Relaxed structures: CrSeTe

Shear strain was applied to CrSeTe between [0001] and [11-20]. The strain is the decrease of the right angle between them, in hundredths of a radian. Only the atoms relaxed in the strained cells.

CrSeTe (P3m1), +0.75% shear strain between [0001] and [11-20], spin-polarized, relaxed in rev-vdW-DF2 (VASP):
3
Lattice="0.0067 1.8021 -3.1213 0.0067 1.8021 3.1213 6.0315 0.0226 0" pbc="T T T"
Te 1.421 1.818 -1.04
Cr 3.176 3.615 0
Se 4.478 1.809 1.04

CrSeTe (P3m1), +1.5% shear strain between [0001] and [11-20], spin-polarized, relaxed in rev-vdW-DF2 (VASP):
3
Lattice="0.0135 1.8021 -3.1213 0.0135 1.8021 3.1213 6.0315 0.0453 0" pbc="T T T"
Te 1.428 1.833 -1.04
Cr 3.189 3.627 0
Se 4.484 1.817 1.04

CrSeTe (P3m1), +2.25% shear strain between [0001] and [11-20], spin-polarized, relaxed in rev-vdW-DF2 (VASP):
3
Lattice="0.0202 1.8021 -3.1213 0.0202 1.8021 3.1213 6.0315 0.0679 0" pbc="T T T"
Te 1.435 1.849 -1.04
Cr 3.203 3.638 0
Se 4.491 1.824 1.04
